Relaxed structures: Te3SeO8

Hydrostatic pressure was applied to Te3SeO8. The atoms and the lattice relaxed at each pressure.

Te3SeO8 (C2), relaxed in HSE06 (our DFT code) (doubtful: two programs disagree under PBEsol):
{"group": "C2", "cell": {"a": 6.83, "b": 7.003, "c": 7.596, "beta": 90.56}, "sites": [["O", "4c", 0.0463, 0.197, 0.8261], ["O", "4c", 0.0711, 0.7917, 0.6819], ["O", "4c", 0.2019, 0.5556, 0.9453], ["O", "4c", 0.2069, 0.4336, 0.5769], ["Se", "2a", 0, 0.0588, 0], ["Te", "2b", 0, 0.9602, 0.5], ["Te", "4c", 0.036, 0.5126, 0.7547]]}

Te3SeO8 (C2), relaxed in optB86b-vdW (VASP):
{"group": "C2", "cell": {"a": 6.757, "b": 6.906, "c": 7.408, "beta": 90.48}, "sites": [["O", "4c", 0.0441, 0.1893, 0.8157], ["O", "4c", 0.0653, 0.8008, 0.6935], ["O", "4c", 0.1947, 0.5506, 0.9533], ["O", "4c", 0.1975, 0.4369, 0.5654], ["Se", "2a", 0, 0.0428, 0], ["Te", "2b", 0, 0.9779, 0.5], ["Te", "4c", 0.0166, 0.5122, 0.7538]]}

Te3SeO8 (C2), relaxed in r2SCAN+D3(BJ)-ATM (our DFT code):
{"group": "C2", "cell": {"a": 6.732, "b": 6.873, "c": 7.53, "beta": 90.88}, "sites": [["O", "4c", 0.0443, 0.1924, 0.8226], ["O", "4c", 0.0752, 0.7973, 0.6848], ["O", "4c", 0.1967, 0.5553, 0.9496], ["O", "4c", 0.2037, 0.4309, 0.5765], ["Se", "2a", 0, 0.0502, 0], ["Te", "2b", 0, 0.9706, 0.5], ["Te", "4c", 0.0266, 0.5137, 0.7542]]}

Te3SeO8 (C2), relaxed in HSEsol (our DFT code):
{"group": "C2", "cell": {"a": 6.674, "b": 6.835, "c": 7.458, "beta": 90.88}, "sites": [["O", "4c", 0.0438, 0.1937, 0.8229], ["O", "4c", 0.0714, 0.7963, 0.6851], ["O", "4c", 0.1993, 0.5534, 0.9485], ["O", "4c", 0.203, 0.4337, 0.5747], ["Se", "2a", 0, 0.0507, 0], ["Te", "2b", 0, 0.97, 0.5], ["Te", "4c", 0.0266, 0.5126, 0.7543]]}

Te3SeO8 (C2), at 2 GPa, relaxed in HSE06 (our DFT code):
{"group": "C2", "cell": {"a": 6.696, "b": 6.852, "c": 7.486, "beta": 90.88}, "sites": [["O", "4c", 0.0438, 0.1935, 0.823], ["O", "4c", 0.072, 0.7965, 0.685], ["O", "4c", 0.1991, 0.5536, 0.9486], ["O", "4c", 0.2031, 0.4334, 0.5749], ["Se", "2a", 0, 0.0509, 0], ["Te", "2b", 0, 0.9697, 0.5], ["Te", "4c", 0.0273, 0.5128, 0.7543]]}

Te3SeO8 (C2), at 2 GPa, relaxed in PBEsol (our DFT code):
{"group": "C2", "cell": {"a": 6.646, "b": 6.801, "c": 7.305, "beta": 90.68}, "sites": [["O", "4c", 0.0426, 0.1887, 0.8152], ["O", "4c", 0.0661, 0.8022, 0.6948], ["O", "4c", 0.1946, 0.5496, 0.9545], ["O", "4c", 0.1963, 0.4362, 0.565], ["Se", "2a", 0, 0.0405, 0], ["Te", "2b", 0, 0.9814, 0.5], ["Te", "4c", 0.0128, 0.5123, 0.7537]]}

Te3SeO8 (C2), at 2 GPa, relaxed in r2SCAN (our DFT code):
{"group": "C2", "cell": {"a": 6.668, "b": 6.8, "c": 7.487, "beta": 91.16}, "sites": [["O", "4c", 0.0426, 0.1914, 0.8214], ["O", "4c", 0.0773, 0.7993, 0.6858], ["O", "4c", 0.1957, 0.5546, 0.9514], ["O", "4c", 0.2027, 0.4298, 0.5768], ["Se", "2a", 0, 0.0469, 0], ["Te", "2b", 0, 0.975, 0.5], ["Te", "4c", 0.0227, 0.514, 0.754]]}

Te3SeO8 (C2), at 2 GPa, relaxed in r2SCAN+D3(BJ)-ATM (our DFT code):
{"group": "C2", "cell": {"a": 6.628, "b": 6.755, "c": 7.454, "beta": 91.3}, "sites": [["O", "4c", 0.0414, 0.1908, 0.8206], ["O", "4c", 0.0782, 0.8004, 0.6865], ["O", "4c", 0.1951, 0.5542, 0.9525], ["O", "4c", 0.2021, 0.4294, 0.5768], ["Se", "2a", 0, 0.0448, 0], ["Te", "2b", 0, 0.9776, 0.5], ["Te", "4c", 0.0203, 0.5141, 0.7539]]}

Te3SeO8 (C2), at 4 GPa, relaxed in HSE06 (our DFT code):
{"group": "C2", "cell": {"a": 6.599, "b": 6.742, "c": 7.413, "beta": 91.21}, "sites": [["O", "4c", 0.0415, 0.1916, 0.821], ["O", "4c", 0.0742, 0.7995, 0.6868], ["O", "4c", 0.1973, 0.5524, 0.951], ["O", "4c", 0.2013, 0.4322, 0.5747], ["Se", "2a", 0, 0.0456, 0], ["Te", "2b", 0, 0.9765, 0.5], ["Te", "4c", 0.0211, 0.5132, 0.754]]}

Te3SeO8 (C2), at 4 GPa, relaxed in PBEsol (our DFT code):
{"group": "C2", "cell": {"a": 6.556, "b": 6.698, "c": 7.259, "beta": 90.98}, "sites": [["O", "4c", 0.0413, 0.1879, 0.8143], ["O", "4c", 0.0696, 0.8045, 0.6955], ["O", "4c", 0.1934, 0.5495, 0.9561], ["O", "4c", 0.1954, 0.4338, 0.566], ["Se", "2a", 0, 0.0357, 0], ["Te", "2b", 0, 0.9875, 0.5], ["Te", "4c", 0.0071, 0.5126, 0.7534]]}

Te3SeO8 (C2), at 4 GPa, relaxed in r2SCAN (our DFT code):
{"group": "C2", "cell": {"a": 6.583, "b": 6.703, "c": 7.423, "beta": 91.55}, "sites": [["O", "4c", 0.0397, 0.1903, 0.8198], ["O", "4c", 0.0803, 0.8017, 0.687], ["O", "4c", 0.1944, 0.5537, 0.954], ["O", "4c", 0.2018, 0.4283, 0.5775], ["Se", "2a", 0, 0.0424, 0], ["Te", "2b", 0, 0.9807, 0.5], ["Te", "4c", 0.0177, 0.5144, 0.7536]]}

Te3SeO8 (C2), at 4 GPa, relaxed in r2SCAN+D3(BJ)-ATM (our DFT code):
{"group": "C2", "cell": {"a": 6.549, "b": 6.663, "c": 7.394, "beta": 91.73}, "sites": [["O", "4c", 0.0384, 0.1899, 0.8191], ["O", "4c", 0.0817, 0.8026, 0.6876], ["O", "4c", 0.1938, 0.5533, 0.9551], ["O", "4c", 0.2015, 0.4276, 0.5779], ["Se", "2a", 0, 0.0406, 0], ["Te", "2b", 0, 0.9831, 0.5], ["Te", "4c", 0.0156, 0.5147, 0.7535]]}

Te3SeO8 (C2), at 8 GPa, relaxed in HSE06 (our DFT code):
{"group": "C2", "cell": {"a": 6.46, "b": 6.579, "c": 7.31, "beta": 91.93}, "sites": [["O", "4c", 0.0364, 0.1898, 0.8186], ["O", "4c", 0.0803, 0.8036, 0.6886], ["O", "4c", 0.1947, 0.551, 0.9555], ["O", "4c", 0.2002, 0.4292, 0.5766], ["Se", "2a", 0, 0.0379, 0], ["Te", "2b", 0, 0.9864, 0.5], ["Te", "4c", 0.0124, 0.5143, 0.7532]]}

Te3SeO8 (C2), at 8 GPa, relaxed in PBEsol (our DFT code):
{"group": "C2", "cell": {"a": 6.426, "b": 6.542, "c": 7.187, "beta": 91.71}, "sites": [["O", "4c", 0.0367, 0.1874, 0.813], ["O", "4c", 0.0779, 0.8078, 0.6963], ["O", "4c", 0.1917, 0.549, 0.9596], ["O", "4c", 0.1954, 0.4291, 0.5697], ["Se", "2a", 0, 0.0287, 0], ["Te", "2b", 0, 0.9968, 0.5], ["Te", "4c", 0.0011, 0.5139, 0.2474]]}

Te3SeO8 (C2), at 8 GPa, relaxed in r2SCAN (our DFT code):
{"group": "C2", "cell": {"a": 6.46, "b": 6.552, "c": 7.324, "beta": 92.35}, "sites": [["O", "4c", 0.0336, 0.1892, 0.8174], ["O", "4c", 0.0872, 0.8051, 0.6886], ["O", "4c", 0.1925, 0.5522, 0.9587], ["O", "4c", 0.2017, 0.425, 0.5802], ["Se", "2a", 0, 0.0357, 0], ["Te", "2b", 0, 0.9897, 0.5], ["Te", "4c", 0.0103, 0.5159, 0.7529]]}

Te3SeO8 (C2), at 8 GPa, relaxed in optB86b-vdW (VASP):
{"group": "C2", "cell": {"a": 6.448, "b": 6.547, "c": 7.224, "beta": 91.82}, "sites": [["O", "4c", 0.0362, 0.1874, 0.8123], ["O", "4c", 0.0798, 0.8084, 0.6962], ["O", "4c", 0.1909, 0.5492, 0.9602], ["O", "4c", 0.1957, 0.4282, 0.5705], ["Se", "2a", 0, 0.0262, 0], ["Te", "2b", 0, 0.9993, 0.5], ["Te", "4c", 0.0029, 0.5141, 0.2477]]}

Te3SeO8 (C2), at 8 GPa, relaxed in r2SCAN+D3(BJ)-ATM (our DFT code):
{"group": "C2", "cell": {"a": 6.434, "b": 6.52, "c": 7.299, "beta": 92.54}, "sites": [["O", "4c", 0.0321, 0.189, 0.8169], ["O", "4c", 0.0888, 0.8058, 0.689], ["O", "4c", 0.192, 0.5518, 0.9598], ["O", "4c", 0.2018, 0.4242, 0.581], ["Se", "2a", 0, 0.0342, 0], ["Te", "2b", 0, 0.9917, 0.5], ["Te", "4c", 0.0087, 0.5163, 0.7527]]}

Te3SeO8 (C2), at 8 GPa, relaxed in HSEsol (our DFT code):
{"group": "C2", "cell": {"a": 6.376, "b": 6.481, "c": 7.238, "beta": 92.41}, "sites": [["O", "4c", 0.0328, 0.1892, 0.8173], ["O", "4c", 0.0846, 0.8056, 0.6894], ["O", "4c", 0.1935, 0.5501, 0.9581], ["O", "4c", 0.2002, 0.4272, 0.5784], ["Se", "2a", 0, 0.0338, 0], ["Te", "2b", 0, 0.9918, 0.5], ["Te", "4c", 0.0078, 0.5151, 0.7527]]}
